Relaxed structures: Tl9Sb2AsS9

Biaxial strain was applied to Tl9Sb2AsS9 in the (11-20) plane. Positive strain is tensile. Indices refer to the conventional cell of the ordered crystal (P3m1). The atoms and the rest of the lattice relaxed, so that the only stress is the imposed one.

Tl9Sb2AsS9 (P3m1), +1% biaxial strain in the (11-20) plane, relaxed in PBE (VASP):
{"group": "Cm", "cell": {"a": 17.199, "b": 9.761, "c": 7.626, "beta": 90.0}, "sites": [["As", "2a", 0.5, 0.5, 0.415], ["S", "2a", 0.0398, 0.5, 0.9575], ["S", "2a", 0.207, 0, 0.6277], ["S", "2a", 0.3802, 0.5, 0.2835], ["S", "4b", 0.0599, 0.1829, 0.2851], ["S", "4b", 0.2302, 0.3064, 0.96], ["S", "4b", 0.397, 0.1933, 0.6305], ["Sb", "2a", 0.1665, 0.5, 0.1093], ["Sb", "2a", 0.3333, 0, 0.7819], ["Tl", "2a", 0.0329, 0.5, 0.5576], ["Tl", "2a", 0.201, 0, 0.223], ["Tl", "2a", 0.3686, 0.5, 0.8802], ["Tl", "4b", 0.0655, 0.1952, 0.882], ["Tl", "4b", 0.2335, 0.3017, 0.5605], ["Tl", "4b", 0.3993, 0.1961, 0.2265]]}

Tl9Sb2AsS9 (P3m1), +2% biaxial strain in the (11-20) plane, relaxed in PBE (VASP):
{"group": "Cm", "cell": {"a": 17.369, "b": 9.708, "c": 7.701, "beta": 90.0}, "sites": [["As", "2a", 0, 0, 0.4115], ["S", "2a", 0.0408, 0.5, 0.9549], ["S", "2a", 0.2084, 0, 0.6249], ["S", "2a", 0.3817, 0.5, 0.2792], ["S", "4b", 0.0597, 0.1842, 0.2843], ["S", "4b", 0.2295, 0.3051, 0.9595], ["S", "4b", 0.3965, 0.1945, 0.6302], ["Sb", "2a", 0.1662, 0.5, 0.1064], ["Sb", "2a", 0.3332, 0, 0.7792], ["Tl", "2a", 0.0319, 0.5, 0.5587], ["Tl", "2a", 0.2003, 0, 0.2235], ["Tl", "2a", 0.3675, 0.5, 0.8804], ["Tl", "4b", 0.0658, 0.1946, 0.8854], ["Tl", "4b", 0.2338, 0.3025, 0.5637], ["Tl", "4b", 0.3998, 0.1952, 0.23]]}

Tl9Sb2AsS9 (P3m1), +3% biaxial strain in the (11-20) plane, relaxed in PBE (VASP):
{"group": "Cm", "cell": {"a": 17.539, "b": 9.665, "c": 7.777, "beta": 90.0}, "sites": [["As", "2a", 0.0001, 0, 0.408], ["S", "2a", 0.0419, 0.5, 0.9523], ["S", "2a", 0.2097, 0, 0.6226], ["S", "2a", 0.3829, 0.5, 0.2765], ["S", "4b", 0.0592, 0.1852, 0.2827], ["S", "4b", 0.2288, 0.304, 0.959], ["S", "4b", 0.3961, 0.1956, 0.6298], ["Sb", "2a", 0.1659, 0.5, 0.1035], ["Sb", "2a", 0.3332, 0, 0.7764], ["Tl", "2a", 0.0309, 0.5, 0.56], ["Tl", "2a", 0.1994, 0, 0.2244], ["Tl", "2a", 0.3665, 0.5, 0.8816], ["Tl", "4b", 0.0661, 0.1941, 0.8881], ["Tl", "4b", 0.2343, 0.3032, 0.5671], ["Tl", "4b", 0.4002, 0.1947, 0.2332]]}

Tl9Sb2AsS9 (P3m1), +3% biaxial strain in the (11-20) plane, other dimensions held, relaxed in PBE (VASP):
{"group": "Cm", "cell": {"a": 17.539, "b": 9.831, "c": 7.777, "beta": 90.0}, "sites": [["As", "2a", 0.5, 0.5, 0.406], ["S", "2a", 0.0417, 0.5, 0.9536], ["S", "2a", 0.2093, 0, 0.6243], ["S", "2a", 0.3825, 0.5, 0.2767], ["S", "4b", 0.0591, 0.1823, 0.281], ["S", "4b", 0.229, 0.3069, 0.9585], ["S", "4b", 0.396, 0.1927, 0.6297], ["Sb", "2a", 0.1661, 0.5, 0.1026], ["Sb", "2a", 0.3332, 0, 0.7759], ["Tl", "2a", 0.0302, 0.5, 0.5625], ["Tl", "2a", 0.1988, 0, 0.2271], ["Tl", "2a", 0.3658, 0.5, 0.8834], ["Tl", "4b", 0.0666, 0.1969, 0.8873], ["Tl", "4b", 0.2348, 0.3003, 0.5672], ["Tl", "4b", 0.4006, 0.1974, 0.2328]]}
